Relaxed structures: ScIn2CrO6

In ScIn2CrO6, one In atom in 8 (site 2 of 2) was replaced by Ga or Sn. All runs used one cell of 40 atoms, in which the atoms and the lattice relaxed.

ScIn2CrO6 (R3), spin-polarized, relaxed in r2SCAN:
{"group": "R3", "cell": {"a": 5.33, "c": 14.167}, "sites": [["Cr", "3a", 0, 0, 0.4924], ["In", "3a", 0, 0, 0.2813], ["In", "3a", 0, 0, 0.7872], ["O", "9b", 0.0454, 0.7012, 0.5637], ["O", "9b", 0.0533, 0.3647, 0.0674], ["Sc", "3a", 0, 0, 0]]}

ScIn2CrO6 (R3), spin-polarized, relaxed in PBE0:
{"group": "R3", "cell": {"a": 5.316, "c": 14.159}, "sites": [["Cr", "3a", 0, 0, 0.4923], ["In", "3a", 0, 0, 0.2814], ["In", "3a", 0, 0, 0.7873], ["O", "9b", 0.0448, 0.7002, 0.5637], ["O", "9b", 0.0528, 0.3649, 0.0675], ["Sc", "3a", 0, 0, 0.9997]]}

Ga substituting for In (site 2 of 2) in ScIn2CrO6 (R3), 1 in 8, spin-polarized, relaxed in r2SCAN:
{"group": "R3", "cell": {"a": 10.604, "c": 14.119}, "sites": [["Cr", "3a", 0, 0, 0.4902], ["Cr", "9b", 0.1669, 0.8304, 0.8268], ["Ga", "3a", 0, 0, 0.2845], ["In", "3a", 0, 0, 0.7872], ["In", "9b", 0.0003, 0.4999, 0.2819], ["In", "9b", 0.0011, 0.5006, 0.7871], ["O", "9b", 0.004, 0.1728, 0.2326], ["O", "9b", 0.0067, 0.8616, 0.397], ["O", "9b", 0.0071, 0.6892, 0.2295], ["O", "9b", 0.0109, 0.3596, 0.402], ["O", "9b", 0.0146, 0.8205, 0.7347], ["O", "9b", 0.0195, 0.1635, 0.8979], ["O", "9b", 0.1748, 0.0238, 0.5629], ["O", "9b", 0.1767, 0.6932, 0.7328], ["Sc", "3a", 0, 0, 0.0001], ["Sc", "9b", 0.005, 0.5025, 0.9996]]}

Ga substituting for In (site 2 of 2) in ScIn2CrO6 (R3), 1 in 8, spin-polarized, relaxed in PBEsol:
{"group": "R3", "cell": {"a": 10.584, "c": 14.046}, "sites": [["Cr", "3a", 0, 0, 0.4902], ["Cr", "9b", 0.1671, 0.8306, 0.8266], ["Ga", "3a", 0, 0, 0.2839], ["In", "3a", 0, 0, 0.7861], ["In", "9b", 0.0002, 0.5, 0.2806], ["In", "9b", 0.0012, 0.5006, 0.7861], ["O", "9b", 0.0031, 0.1738, 0.2327], ["O", "9b", 0.0062, 0.6902, 0.2298], ["O", "9b", 0.0081, 0.8627, 0.3976], ["O", "9b", 0.0125, 0.3609, 0.4026], ["O", "9b", 0.0146, 0.8192, 0.7354], ["O", "9b", 0.0215, 0.1645, 0.8982], ["O", "9b", 0.1737, 0.0248, 0.5633], ["O", "9b", 0.1781, 0.6945, 0.7333], ["Sc", "3a", 0, 0, 0.9997], ["Sc", "9b", 0.0047, 0.5022, 0.9993]]}

Ga substituting for In (site 2 of 2) in ScIn2CrO6 (R3), 1 in 8, spin-polarized, relaxed in PBE0:
{"group": "R3", "cell": {"a": 10.578, "c": 14.11}, "sites": [["Cr", "3a", 0, 0, 0.4901], ["Cr", "9b", 0.1668, 0.8304, 0.8266], ["Ga", "3a", 0, 0, 0.2842], ["In", "3a", 0, 0, 0.7872], ["In", "9b", 0.0003, 0.5, 0.282], ["In", "9b", 0.0009, 0.5006, 0.7871], ["O", "9b", 0.0041, 0.173, 0.2327], ["O", "9b", 0.0067, 0.8614, 0.3973], ["O", "9b", 0.0073, 0.6889, 0.2295], ["O", "9b", 0.0104, 0.3594, 0.402], ["O", "9b", 0.0148, 0.8209, 0.7347], ["O", "9b", 0.019, 0.1632, 0.8979], ["O", "9b", 0.175, 0.0235, 0.5629], ["O", "9b", 0.1763, 0.6929, 0.7329], ["Sc", "3a", 0, 0, 0.9999], ["Sc", "9b", 0.005, 0.5024, 0.9994]]}

Ga substituting for In (site 2 of 2) in ScIn2CrO6 (R3), 1 in 8, spin-polarized, relaxed in HSE06:
{"group": "R3", "cell": {"a": 10.579, "c": 14.116}, "sites": [["Cr", "3a", 0, 0, 0.49], ["Cr", "9b", 0.1668, 0.8304, 0.8266], ["Ga", "3a", 0, 0, 0.2844], ["In", "3a", 0, 0, 0.7873], ["In", "9b", 0.0003, 0.4999, 0.2821], ["In", "9b", 0.0009, 0.5006, 0.7872], ["O", "9b", 0.0041, 0.1731, 0.2327], ["O", "9b", 0.0067, 0.8614, 0.3972], ["O", "9b", 0.0073, 0.6889, 0.2295], ["O", "9b", 0.0104, 0.3594, 0.402], ["O", "9b", 0.0148, 0.8209, 0.7347], ["O", "9b", 0.019, 0.1632, 0.8978], ["O", "9b", 0.175, 0.0235, 0.5629], ["O", "9b", 0.1763, 0.6929, 0.7329], ["Sc", "3a", 0, 0, 0.9999], ["Sc", "9b", 0.005, 0.5025, 0.9993]]}

Sn substituting for In (site 2 of 2) in ScIn2CrO6 (R3), 1 in 8, spin-polarized, relaxed in r2SCAN:
{"group": "R3", "cell": {"a": 10.695, "c": 14.127}, "sites": [["Cr", "3a", 0, 0, 0.4918], ["Cr", "9b", 0.0017, 0.5008, 0.4929], ["In", "3a", 0, 0, 0.7879], ["In", "9b", 0.1663, 0.3335, 0.6144], ["In", "9b", 0.1666, 0.3343, 0.1198], ["O", "9b", 0.0042, 0.1968, 0.232], ["O", "9b", 0.0062, 0.6894, 0.2302], ["O", "9b", 0.0109, 0.8611, 0.3985], ["O", "9b", 0.0118, 0.361, 0.401], ["O", "9b", 0.0158, 0.8231, 0.7342], ["O", "9b", 0.0171, 0.1601, 0.8978], ["O", "9b", 0.1705, 0.0221, 0.5631], ["O", "9b", 0.1772, 0.6934, 0.7352], ["Sc", "3a", 0, 0, 0.0017], ["Sc", "9b", 0.1679, 0.3359, 0.3334], ["Sn", "3a", 0, 0, 0.2775]]}

Sn substituting for In (site 2 of 2) in ScIn2CrO6 (R3), 1 in 8, spin-polarized, relaxed in PBEsol:
{"group": "R3", "cell": {"a": 10.674, "c": 14.046}, "sites": [["Cr", "3a", 0, 0, 0.4914], ["Cr", "9b", 0.0015, 0.5003, 0.4927], ["In", "3a", 0, 0, 0.7867], ["In", "9b", 0, 0.4996, 0.2796], ["In", "9b", 0.1668, 0.3346, 0.1186], ["O", "9b", 0.0023, 0.1984, 0.2317], ["O", "9b", 0.0046, 0.6905, 0.2307], ["O", "9b", 0.0128, 0.8623, 0.3997], ["O", "9b", 0.0131, 0.3622, 0.4014], ["O", "9b", 0.0157, 0.8216, 0.7349], ["O", "9b", 0.0188, 0.1609, 0.8981], ["O", "9b", 0.1694, 0.0233, 0.5636], ["O", "9b", 0.1788, 0.6948, 0.7362], ["Sc", "3a", 0, 0, 0.0014], ["Sc", "9b", 0.1679, 0.832, 0.3331], ["Sn", "3a", 0, 0, 0.2752]]}
